Relaxed structures: CrAl3

In CrAl3, one Cr atom in 8 was replaced by Fe or Sb. All runs used one cell of 32 atoms, in which the atoms and the lattice relaxed.

CrAl3 (I4/mmm), spin-polarized, relaxed in HSE12s:
{"group": "I4/mmm", "cell": {"a": 3.92, "c": 8.116}, "sites": [["Al", "2b", 0, 0, 0.5], ["Al", "4d", 0, 0.5, 0.25], ["Cr", "2a", 0, 0, 0]]}

Fe substituting for Cr in CrAl3 (I4/mmm), 1 in 8, spin-polarized, relaxed in r2SCAN:
{"group": "I4/mmm", "cell": {"a": 7.632, "c": 15.993}, "sites": [["Al", "4d", 0, 0.5, 0.25], ["Al", "4e", 0, 0, 0.2511], ["Al", "8h", 0.2489, 0.2489, 0], ["Al", "16n", 0, 0.2501, 0.1251], ["Al", "16n", 0, 0.2507, 0.3754], ["Cr", "2b", 0, 0, 0.5], ["Cr", "4c", 0, 0.5, 0], ["Cr", "8f", 0.25, 0.25, 0.25], ["Fe", "2a", 0, 0, 0]]}

Fe substituting for Cr in CrAl3 (I4/mmm), 1 in 8, spin-polarized, relaxed in PBEsol:
{"group": "I4/mmm", "cell": {"a": 7.527, "c": 15.925}, "sites": [["Al", "4d", 0, 0.5, 0.25], ["Al", "4e", 0, 0, 0.2508], ["Al", "8h", 0.2485, 0.2485, 0], ["Al", "16n", 0, 0.2502, 0.3755], ["Al", "16n", 0, 0.2503, 0.1253], ["Cr", "2b", 0, 0, 0.5], ["Cr", "4c", 0, 0.5, 0], ["Cr", "8f", 0.25, 0.25, 0.25], ["Fe", "2a", 0, 0, 0]]}

Fe substituting for Cr in CrAl3 (I4/mmm), 1 in 8, spin-polarized, relaxed in HSE06:
{"group": "I4/mmm", "cell": {"a": 7.74, "c": 16.134}, "sites": [["Al", "4d", 0, 0.5, 0.25], ["Al", "4e", 0, 0, 0.252], ["Al", "8h", 0.248, 0.248, 0], ["Al", "16n", 0, 0.25, 0.1254], ["Al", "16n", 0, 0.2512, 0.3754], ["Cr", "2b", 0, 0, 0.5], ["Cr", "4c", 0, 0.5, 0], ["Cr", "8f", 0.25, 0.25, 0.25], ["Fe", "2a", 0, 0, 0]]}

Fe substituting for Cr in CrAl3 (I4/mmm), 1 in 8, spin-polarized, relaxed in HSE12s:
{"group": "I4/mmm", "cell": {"a": 7.851, "c": 16.148}, "sites": [["Al", "4d", 0, 0.5, 0.25], ["Al", "4e", 0, 0, 0.2519], ["Al", "8h", 0.248, 0.248, 0], ["Al", "16n", 0, 0.2508, 0.1253], ["Al", "16n", 0, 0.2509, 0.3753], ["Cr", "2b", 0, 0, 0.5], ["Cr", "4c", 0, 0.5, 0], ["Cr", "8f", 0.25, 0.25, 0.25], ["Fe", "2a", 0, 0, 0]]}

Sb substituting for Cr in CrAl3 (I4/mmm), 1 in 8, spin-polarized, relaxed in r2SCAN:
{"group": "I4/mmm", "cell": {"a": 7.793, "c": 16.123}, "sites": [["Al", "4d", 0, 0.5, 0.25], ["Al", "4e", 0, 0, 0.2458], ["Al", "8h", 0.2385, 0.2385, 0.5], ["Al", "16n", 0, 0.2455, 0.3731], ["Al", "16n", 0, 0.2638, 0.1279], ["Cr", "2b", 0, 0, 0.5], ["Cr", "4c", 0, 0.5, 0], ["Cr", "8f", 0.25, 0.25, 0.25], ["Sb", "2a", 0, 0, 0]]}

Sb substituting for Cr in CrAl3 (I4/mmm), 1 in 8, spin-polarized, relaxed in PBEsol:
{"group": "I4/mmm", "cell": {"a": 7.694, "c": 16.031}, "sites": [["Al", "4d", 0, 0.5, 0.25], ["Al", "4e", 0, 0, 0.2453], ["Al", "8h", 0.2367, 0.2367, 0.5], ["Al", "16n", 0, 0.245, 0.3727], ["Al", "16n", 0, 0.2646, 0.1284], ["Cr", "2b", 0, 0, 0.5], ["Cr", "4c", 0, 0.5, 0], ["Cr", "8f", 0.25, 0.25, 0.25], ["Sb", "2a", 0, 0, 0]]}

Sb substituting for Cr in CrAl3 (I4/mmm), 1 in 8, spin-polarized, relaxed in HSE06:
{"group": "I4/mmm", "cell": {"a": 7.904, "c": 16.23}, "sites": [["Al", "4d", 0, 0.5, 0.25], ["Al", "4e", 0, 0, 0.2462], ["Al", "8h", 0.2402, 0.2402, 0.5], ["Al", "16n", 0, 0.246, 0.3729], ["Al", "16n", 0, 0.2637, 0.1278], ["Cr", "2b", 0, 0, 0.5], ["Cr", "4c", 0, 0.5, 0], ["Cr", "8f", 0.25, 0.25, 0.25], ["Sb", "2a", 0, 0, 0]]}

Sb substituting for Cr in CrAl3 (I4/mmm), 1 in 8, spin-polarized, relaxed in HSE12s:
{"group": "I4/mmm", "cell": {"a": 7.968, "c": 16.264}, "sites": [["Al", "4d", 0, 0.5, 0.25], ["Al", "4e", 0, 0, 0.2469], ["Al", "8h", 0.2415, 0.2415, 0.5], ["Al", "16n", 0, 0.2465, 0.3731], ["Al", "16n", 0, 0.2627, 0.1277], ["Cr", "2b", 0, 0, 0.5], ["Cr", "4c", 0, 0.5, 0], ["Cr", "8f", 0.25, 0.25, 0.25], ["Sb", "2a", 0, 0, 0]]}
